Relaxed structures: HgCdS2

In HgCdS2, one S atom in 16 (next to 3 Cd and 1 Hg) was replaced by Se or Te. All runs used one cell of 32 atoms, in which the atoms and the lattice relaxed.

Se substituting for S (next to 3 Cd and 1 Hg) in HgCdS2 (P63mc), 1 in 16, relaxed in PBEsol (VASP):
{"group": "P3m1", "cell": {"a": 8.319, "c": 13.551}, "sites": [["Cd", "1b", "1/3", "2/3", 0.7501], ["Cd", "1c", "2/3", "1/3", 0.2496], ["Cd", "3d", 0.1667, 0.3335, 0.2481], ["Cd", "3d", 0.3418, 0.1709, 0.7514], ["Hg", "1a", 0, 0, 0.492], ["Hg", "1a", 0, 0, 0.9992], ["Hg", "3d", 0.0005, 0.5003, 0.0014], ["Hg", "3d", 0.5002, 0.0004, 0.5004], ["S", "1a", 0, 0, 0.1884], ["S", "1b", "1/3", "2/3", 0.9375], ["S", "1c", "2/3", "1/3", 0.4371], ["S", "3d", 0.0011, 0.5006, 0.6888], ["S", "3d", 0.1681, 0.3361, 0.4352], ["S", "3d", 0.3346, 0.1673, 0.9383], ["S", "3d", 0.5003, 0.0005, 0.1894], ["Se", "1a", 0, 0, 0.6872]]}

Te substituting for S (next to 3 Cd and 1 Hg) in HgCdS2 (P63mc), 1 in 16, relaxed in PBEsol (VASP):
{"group": "P3m1", "cell": {"a": 8.352, "c": 13.613}, "sites": [["Cd", "1b", "1/3", "2/3", 0.7512], ["Cd", "1c", "2/3", "1/3", 0.2503], ["Cd", "3d", 0.1669, 0.3337, 0.2465], ["Cd", "3d", 0.3544, 0.1772, 0.7553], ["Hg", "1a", 0, 0, 0.4821], ["Hg", "1a", 0, 0, 0.9977], ["Hg", "3d", 0.0018, 0.5009, 0.0031], ["Hg", "3d", 0.5002, 0.0005, 0.5001], ["S", "1a", 0, 0, 0.1873], ["S", "1b", "1/3", "2/3", 0.9381], ["S", "1c", "2/3", "1/3", 0.4375], ["S", "3d", 0.0023, 0.5012, 0.6883], ["S", "3d", 0.1697, 0.3394, 0.4327], ["S", "3d", 0.3366, 0.1683, 0.9408], ["S", "3d", 0.5006, 0.0012, 0.1899], ["Te", "1a", 0, 0, 0.685]]}
